Cubic ZnMgPtSb from first principles

This crystal was modelled from LiMgPtSb (F-43m) by replacing Li by Zn.

Method
Our DFT code relaxed the cell in r2SCAN, with our DFT code's soft PAW datasets, plane waves to 500 eV, Gaussian smearing of 0.1 eV. A copy was also relaxed with the hybrid HSE06 (our DFT code) and PBEsol (our DFT code).

Computing times, on virtual CPUs of a shared AMD EPYC server
Method | k-points | One run
r2SCAN (our DFT code) | 10×10×10 | 36 s on 1 CPU
r2SCAN (GPAW) | 10×10×10 | not given
PBEsol (our DFT code) | 10×10×10 | 25 s on 1 CPU
r2SCAN+SOC (our DFT code) | 10×10×10 | 61 s on 1 CPU
N12-SX (VASP) | 8×8×8 | not given
HSE06 (our DFT code) | 8×8×8 | 46 s on 4 CPUs
One run is the wall time to compute the 4-atom cell from scratch, at fixed geometry with those k-points, plus any analysis of its bands, orbitals and charges, which differs between methods. N12-SX (VASP) takes its exact exchange from every second k-point along each axis.

A machine-learned potential finds that this structure, once disturbed, distorts and gains at least 185 meV per atom. The Fermi velocity is from interpolated bands, which at times puts it 10 to 20% too low. HSE06 tends to make a metal's bands too wide and its moments too large, so a GGA is often nearer to measurement. The density of states is a broadened average over interpolated bands, and can be 20% or more from the value at the Fermi level itself.

Properties
Property | Method and value
Formation energy (eV/atom) | r2SCAN gives −0.178, HSE06 gives −0.265, PBEsol gives −0.204
Volume per atom (Å³) | r2SCAN gives 18.10, HSE06 gives 18.23, PBEsol gives 17.86
Density of states at E_F (states/eV per atom) | r2SCAN gives 0.45, HSE06 gives 0.44, PBEsol gives 0.45
Highest phonon at Γ (cm⁻¹) | HSE06 gives 207, PBEsol gives 212
Mean Fermi velocity (10⁵ m/s) | r2SCAN gives 7.8, HSE06 gives 8.4, PBEsol gives 7.6

It has no band gap in r2SCAN. It has none in N12-SX or HSE06 either.

Stability
At 0 K, PBEsol finds it unstable against strain, though N12 in the program VASP finds no imaginary vibration at the zone centre.

Structure
{"space_group": "F-43m (No. 216)", "abc_angstrom": [6.616, 6.616, 6.616], "angles": [90, 90, 90], "sites": [["Zn", "4a", 0, 0, 0], ["Mg", "4c", 0.25, 0.25, 0.25], ["Sb", "4d", 0.25, 0.25, 0.75], ["Pt", "4b", 0, 0, 0.5]]}